Relaxed structures: In2Te3

Sheets with different numbers of (0001) layers were taken from layered In2Te3, stacked as in the bulk. Each sheet stands free in vacuum, and its atoms and in-plane lattice relaxed.

In2Te3 (R-3m), relaxed in vdW-DF-cx (SIESTA):
{"group": "R-3m", "cell": {"a": 4.32, "c": 28.678}, "sites": [["In", "6c", 0, 0, 0.4008], ["Te", "3a", 0, 0, 0], ["Te", "6c", 0, 0, 0.2125]]}

A sheet of In2Te3 (R-3m), 1 layer, unstable to distortion according to a learned potential, relaxed in vdW-DF-cx (SIESTA):
5
Lattice="4.2291 0 0 -2.1146 3.6625 0 0 0 19.883" pbc="T T F"
Te 0 2.442 6.388
In 2.115 1.221 7.941
Te 0 0 9.942
In 0 2.442 11.942
Te 2.115 1.221 13.495

A sheet of In2Te3 (R-3m), 2 layers, relaxed in vdW-DF-cx (SIESTA):
10
Lattice="4.2916 0 0 -2.1458 3.7166 0 0 0 29.3071" pbc="T T F"
Te 0 2.478 6.403
In 2.146 1.239 7.898
Te 0 0 9.923
In 0 2.478 11.814
Te 2.146 1.239 13.383
Te 0 0 15.924
In 0 2.478 17.493
Te 2.146 1.239 19.384
In 0 0 21.409
Te 0 2.478 22.904
